Relaxed structures: In2Ge2S7

Hydrostatic pressure was applied to In2Ge2S7. The atoms and the lattice relaxed at each pressure.

In2Ge2S7 (Fd-3m), unstable to distortion according to a learned potential, relaxed in SOGGA (VASP):
{"group": "Fd-3m", "origin": 2, "cell": {"a": 12.062}, "sites": [["Ge", "16d", 0, 0, 0.5], ["In", "16c", 0, 0, 0], ["S", "8a", 0.125, 0.125, 0.125], ["S", "48f", 0.0857, 0.375, 0.875]]}

In2Ge2S7 (Fd-3m), at 2 GPa, relaxed in r2SCAN (VASP):
{"group": "Fd-3m", "origin": 2, "cell": {"a": 12.08}, "sites": [["Ge", "16d", 0, 0, 0.5], ["In", "16c", 0, 0, 0], ["S", "8a", 0.125, 0.125, 0.125], ["S", "48f", 0.0845, 0.375, 0.875]]}

In2Ge2S7 (Fd-3m), at 2 GPa, relaxed in PBEsol (VASP):
{"group": "Fd-3m", "origin": 2, "cell": {"a": 12.027}, "sites": [["Ge", "16d", 0, 0, 0.5], ["In", "16c", 0, 0, 0], ["S", "8a", 0.125, 0.125, 0.125], ["S", "48f", 0.0858, 0.375, 0.875]]}

In2Ge2S7 (Fd-3m), at 2 GPa, relaxed in SOGGA (VASP):
{"group": "Fd-3m", "origin": 2, "cell": {"a": 11.973}, "sites": [["Ge", "16d", 0, 0, 0.5], ["In", "16c", 0, 0, 0], ["S", "8a", 0.125, 0.125, 0.125], ["S", "48f", 0.0859, 0.375, 0.875]]}

In2Ge2S7 (Fd-3m), at 4 GPa, relaxed in r2SCAN (VASP):
{"group": "Fd-3m", "origin": 2, "cell": {"a": 11.998}, "sites": [["Ge", "16d", 0, 0, 0.5], ["In", "16c", 0, 0, 0], ["S", "8a", 0.125, 0.125, 0.125], ["S", "48f", 0.0846, 0.375, 0.875]]}

In2Ge2S7 (Fd-3m), at 4 GPa, relaxed in PBEsol (VASP):
{"group": "Fd-3m", "origin": 2, "cell": {"a": 11.943}, "sites": [["Ge", "16d", 0, 0, 0.5], ["In", "16c", 0, 0, 0], ["S", "8a", 0.125, 0.125, 0.125], ["S", "48f", 0.086, 0.375, 0.875]]}

In2Ge2S7 (Fd-3m), at 4 GPa, relaxed in SOGGA (VASP):
{"group": "Fd-3m", "origin": 2, "cell": {"a": 11.892}, "sites": [["Ge", "16d", 0, 0, 0.5], ["In", "16c", 0, 0, 0], ["S", "8a", 0.125, 0.125, 0.125], ["S", "48f", 0.086, 0.375, 0.875]]}

In2Ge2S7 (Fd-3m), at 6 GPa, relaxed in r2SCAN (VASP):
{"group": "Fd-3m", "origin": 2, "cell": {"a": 11.923}, "sites": [["Ge", "16d", 0, 0, 0.5], ["In", "16c", 0, 0, 0], ["S", "8a", 0.125, 0.125, 0.125], ["S", "48f", 0.0847, 0.375, 0.875]]}

In2Ge2S7 (Fd-3m), at 6 GPa, relaxed in PBEsol (VASP):
{"group": "Fd-3m", "origin": 2, "cell": {"a": 11.866}, "sites": [["Ge", "16d", 0, 0, 0.5], ["In", "16c", 0, 0, 0], ["S", "8a", 0.125, 0.125, 0.125], ["S", "48f", 0.0861, 0.375, 0.875]]}

In2Ge2S7 (Fd-3m), at 6 GPa, relaxed in SOGGA (VASP):
{"group": "Fd-3m", "origin": 2, "cell": {"a": 11.818}, "sites": [["Ge", "16d", 0, 0, 0.5], ["In", "16c", 0, 0, 0], ["S", "8a", 0.125, 0.125, 0.125], ["S", "48f", 0.0862, 0.375, 0.875]]}

In2Ge2S7 (Fd-3m), at 8 GPa, relaxed in r2SCAN (VASP):
{"group": "Fd-3m", "origin": 2, "cell": {"a": 11.855}, "sites": [["Ge", "16d", 0, 0, 0.5], ["In", "16c", 0, 0, 0], ["S", "8a", 0.125, 0.125, 0.125], ["S", "48f", 0.0848, 0.375, 0.875]]}

In2Ge2S7 (Fd-3m), at 8 GPa, relaxed in PBEsol (VASP):
{"group": "Fd-3m", "origin": 2, "cell": {"a": 11.797}, "sites": [["Ge", "16d", 0, 0, 0.5], ["In", "16c", 0, 0, 0], ["S", "8a", 0.125, 0.125, 0.125], ["S", "48f", 0.0862, 0.375, 0.875]]}

In2Ge2S7 (Fd-3m), at 8 GPa, relaxed in SOGGA (VASP):
{"group": "Fd-3m", "origin": 2, "cell": {"a": 11.751}, "sites": [["Ge", "16d", 0, 0, 0.5], ["In", "16c", 0, 0, 0], ["S", "8a", 0.125, 0.125, 0.125], ["S", "48f", 0.0863, 0.375, 0.875]]}
